Relaxed structures: Co2Si

Films of Co2Si with (001) faces were cut to different thicknesses. Each has the bulk's composition, and bare surfaces. The in-plane lattice was held at the bulk's, and all atoms relaxed.

The (001) surface of Co2Si (Pnma), 3.5 Å film, spin-polarized, relaxed in PBEsol (VASP):
6
Lattice="4.8056 0 0 0 3.6716 0 0 0 15.5774" pbc="T T F"
Co 3.339 0.918 6.598
Si 0.936 0.918 6.757
Co 2.138 2.754 7.789
Co 4.541 2.754 7.789
Si 3.339 0.918 8.82
Co 0.937 0.918 8.979

The (001) surface of Co2Si (Pnma), 7.0 Å film, spin-polarized, relaxed in PBEsol (VASP):
12
Lattice="4.8056 0 0 0 3.6716 0 0 0 19.0623" pbc="T T F"
Co 3.412 0.918 6.649
Si 1.052 0.918 6.812
Co 4.605 2.754 7.594
Co 2.163 2.754 7.87
Si 3.267 0.918 8.87
Co 0.808 0.918 9.12
Co 3.998 2.754 9.942
Si 1.539 2.754 10.192
Co 2.642 0.918 11.192
Co 0.201 0.918 11.468
Si 3.754 2.754 12.25
Co 1.394 2.754 12.413

The (001) surface of Co2Si (Pnma), 10.5 Å film, spin-polarized, relaxed in PBEsol (VASP):
18
Lattice="4.8056 0 0 0 3.6716 0 0 0 22.5471" pbc="T T F"
Co 3.393 0.918 6.628
Si 1.039 0.918 6.808
Co 4.589 2.754 7.594
Co 2.152 2.754 7.88
Si 3.279 0.918 8.841
Co 0.797 0.918 9.1
Co 3.96 2.754 9.97
Si 1.451 2.754 10.244
Co 2.572 0.918 11.071
Co 0.17 0.918 11.477
Si 3.854 2.754 12.303
Co 1.558 2.754 12.577
Co 3.2 0.918 13.447
Si 0.876 0.918 13.706
Co 4.555 2.754 14.667
Co 2.186 2.754 14.953
Si 3.442 0.918 15.739
Co 0.99 0.918 15.919

The (001) surface of Co2Si (Pnma), 13.9 Å film, spin-polarized, relaxed in PBEsol (VASP):
24
Lattice="4.8056 0 0 0 3.6716 0 0 0 26.032" pbc="T T F"
Co 3.395 0.918 6.627
Si 1.041 0.918 6.811
Co 4.591 2.754 7.593
Co 2.153 2.754 7.879
Si 3.277 0.918 8.841
Co 0.798 0.918 9.107
Co 3.966 2.754 9.964
Si 1.457 2.754 10.237
Co 2.58 0.918 11.075
Co 0.175 0.918 11.492
Si 3.838 2.754 12.279
Co 1.56 2.754 12.551
Co 3.246 0.918 13.481
Si 0.968 0.918 13.753
Co 4.631 2.754 14.54
Co 2.226 2.754 14.957
Si 3.349 0.918 15.795
Co 0.839 0.918 16.068
Co 4.008 2.754 16.925
Si 1.528 2.754 17.191
Co 2.653 0.918 18.153
Co 0.215 0.918 18.439
Si 3.765 2.754 19.221
Co 1.411 2.754 19.405
